Orthorhombic MgNb2O6 from first principles

This crystal was modelled from MgV2O6 (Amm2) by replacing V by Nb.

How was it computed?
We optimised the atoms and lattice with plane-wave HSE06 in our DFT code, keeping the symmetry. For comparison we relaxed it with r2SCAN (our DFT code), the machine-learned potential MACE-MPA-0 and r2SCAN+D3(BJ) (our DFT code).

Computing times, on virtual CPUs of a shared AMD EPYC server
Method | k-points | One run
HSE06 (our DFT code) | 5×5×5 | 66 s on 2 CPUs
r2SCAN (our DFT code) | 5×5×5 | 41 s on 1 CPU
r2SCAN+D3(BJ) (our DFT code) | 5×5×5 | 32 s on 1 CPU
HISS (our DFT code) | 3×3×3 | 45 s on 1 CPU
HSE06+BSE (VASP) | 5×5×5 | not given
MACE-MPA-0 | n/a | under 1 s on 1 CPU
One run is the wall time to compute the 9-atom cell from scratch, at fixed geometry with those k-points, plus any analysis of its bands, orbitals and charges, which differs between methods. Semilocal runs correct the energies, forces and stresses of HISS (our DFT code) for a coarse k-mesh, and a single run's time leaves them out. The time of a method with +BSE in its name includes its semilocal bands and screening, but not the run whose gap it borrows.

Where are the atoms?
data_MgNb2O6
_symmetry_space_group_name_H-M 'Amm2'
_symmetry_Int_Tables_number 38
_cell_length_a 5.484
_cell_length_b 5.506
_cell_length_c 10.162
_cell_angle_alpha 90
_cell_angle_beta 90
_cell_angle_gamma 90
loop_
_atom_site_label
_atom_site_fract_x
_atom_site_fract_y
_atom_site_fract_z
O1 0 0 0.8113
O2 0.5 0 0.3373
O3 0.2371 0.2715 0.0639
Mg1 0 0 0.0023
Nb1 0 0 0.6367
Nb2 0.5 0 0.5037

Mg has 5 O at 1.94 to 2.08 Å; Nb has 5 O at 1.69 to 2.01 Å.

What does the calculation predict?
Property | Method and value
Band gap (eV) | HSE06 gives 5.13, r2SCAN gives 3.89, r2SCAN+D3(BJ) gives 3.89
Formation energy (eV/atom) | HSE06 gives −2.692, r2SCAN gives −2.796, r2SCAN+D3(BJ) gives −2.775
Volume per atom (Å³) | HSE06 gives 17.05, r2SCAN gives 17.02, MACE-MPA-0 gives 17.66, r2SCAN+D3(BJ) gives 16.81
Bulk modulus (GPa) | MACE-MPA-0 gives 47
Shear modulus (GPa) | MACE-MPA-0 gives 14
Debye temperature from elasticity (K) | MACE-MPA-0 gives 271

In HSE06 the gap is indirect. Excitons were added by the Bethe-Salpeter equation (HSE06+BSE, in VASP), on r2SCAN bands moved rigidly to the gap of HSE06. In tests, such excitons' binding energies lay 10 to 90% above those of published calculations. The ions are held still. In a polar crystal their screening weakens the real binding, at times severalfold if it is well under 1 eV. The equation's k-mesh and limited bands can put its refractive index 5% off, or 10% near the absorption edge. HSE06's gap is often 1 to 3 eV too narrow in a wide-gap crystal, and about 1 eV in a thin film, which puts the excitons too low by as much, and an index up to 15% too high. In HSE06+BSE, the lowest direct exciton's binding energy is 2.09 eV, the lowest bright exciton's energy is 3.13 eV and the mean refractive index at 589 nm is 1.85. The binding energy counts from the smallest direct gap, and that exciton is dark or weak.

What is known of its stability?
At 0 K, PBEsol in our DFT code finds no imaginary vibration at the zone centre.